Magnetic moments of Sm3Cr5GeO14 (P3)

The starting structure is that of La3Ga5SiO14 (P3), with La replaced by Sm, Ga replaced by Cr, and Si replaced by Ge.

VASP relaxed the atoms and the lattice in PBE+U, with PBE PAW potentials (O, Cr_pv, Ge_d, Sm_3), a 520 eV cutoff, Gaussian smearing of 0.05 eV, U = 3.7 eV on Cr d and 3×3×4 k-points along the computed cell's own vectors. r2SCAN was run once at that geometry, with no U, from the same starting spins. Its potential for Cr has the 3p shell in the core. The spins are collinear and spin–orbit coupling is left out, so no moment has an orbital part. An atom's moment is the part within a sphere round it, so the atoms' moments needn't add up to the cell's. In a test, such moments on V to Ni lay typically 0.2 to 0.4 μB from measured ordered moments. In a test, a search of spin orders like the one below ended with antiparallel spins for three in four known antiferromagnets, and with parallel ones for seven in eight ferromagnets.

Computing times, on virtual CPUs of a shared Intel Xeon server
Method | k-points | Work | Runs | Total CPU time
PBE+U (VASP) | 3×3×4 | 1 cell of 23 atoms, relaxed | 4 | 84 min
r2SCAN (VASP) | 3×3×4 | 1 cell of 23 atoms, fixed geometry | 1 | 46 min
A total includes any relaxation, mostly from another method's geometry, and further runs for band edges, spin states, other properties or references, whose cells and meshes can differ.

A machine-learned potential finds that the relaxed structure, once disturbed, distorts and gains about 80 meV per atom or more. The 4f electrons of Sm are frozen in the core, as in Sm³⁺, so no computed moment includes theirs. By Hund's rules the free ion has 0.71 μB, from spin and orbit together, and a crystal's field can lower that. The PBE+U formation energy is against the pure elements, each relaxed by the same method but with no U on Cr. It includes the fitted corrections of Wang et al. (2021) that the Materials Project uses: −0.687 eV for each O and −1.999 eV for each Cr. In a test on known compounds, such values lay typically 0.05 eV per atom from measured enthalpies, and over 0.18 in one case of ten. It doesn't show whether the crystal is stable against other compounds.

The crystal is trigonal (P3). Its 23-atom cell in JSON:
{"lattice_angstrom": [[8.0062, 0.0, 0.0], [-4.0031, 6.9336, 0.0], [0.0, 0.0, 5.3397]], "species": ["O", "O", "O", "O", "O", "O", "O", "O", "O", "O", "O", "O", "O", "O", "Cr", "Cr", "Cr", "Cr", "Cr", "Ge", "Sm", "Sm", "Sm"], "fractional": [[0.0, 0.0, 0.1946], [0.3333, 0.6667, 0.8323], [0.3632, 0.4878, 0.2754], [0.5122, 0.8754, 0.2754], [0.1246, 0.6368, 0.2754], [0.1964, 0.2115, 0.6689], [0.7885, 0.9849, 0.6689], [0.0151, 0.8036, 0.6689], [0.5957, 0.4918, 0.7807], [0.5082, 0.1039, 0.7807], [0.8961, 0.4043, 0.7807], [0.4516, 0.1692, 0.2609], [0.8308, 0.2824, 0.2609], [0.7176, 0.5484, 0.2609], [0.6418, 0.0983, 0.4881], [0.9017, 0.5435, 0.4881], [0.4565, 0.3582, 0.4881], [0.6667, 0.3333, 0.0083], [0.3333, 0.6667, 0.4804], [0.0, 0.0, 0.5293], [0.6513, 0.7486, 0.011], [0.2514, 0.9027, 0.011], [0.0973, 0.3487, 0.011]]}

Spin moments in μB, without the 4f electrons of Sm, in the same order of atoms:
PBE+U: 0.00 −0.02 −0.03 −0.03 −0.03 −0.01 −0.01 −0.01 0.00 0.00 0.00 −0.04 −0.04 −0.04 2.91 2.91 2.91 2.96 2.89 0.01 0.03 0.03 0.03
r2SCAN: 0.00 0.02 −0.01 −0.01 −0.01 0.00 0.00 0.00 0.04 0.04 0.04 −0.01 −0.01 −0.01 2.84 2.84 2.84 2.90 2.82 0.01 0.03 0.03 0.03

Net spin moment of the 23-atom cell, without the 4f electrons of Sm: PBE+U gives 15.00 μB, r2SCAN gives 15.00 μB
Formation energy: PBE+U gives −2.683 eV/atom
Volume: PBE+U gives 12.89 Å³ per atom

In PBE+U the state given has parallel spins, and a gap at the computed k-points. Its spins started with sizes of 4 μB on Cr. The crystal was first relaxed from a start with parallel spins, and two other patterns of signs were then tried at that geometry. The first state is the one given. The nearest other had antiparallel spins that don't cancel, with a net moment of 9.00 μB for this cell, and lay 18 meV per atom of Cr above it. An order that wasn't tried may lie lower. The relaxation kept the symmetry of the atoms and their starting spins. Any distortions of under 0.02 Å were then averaged out.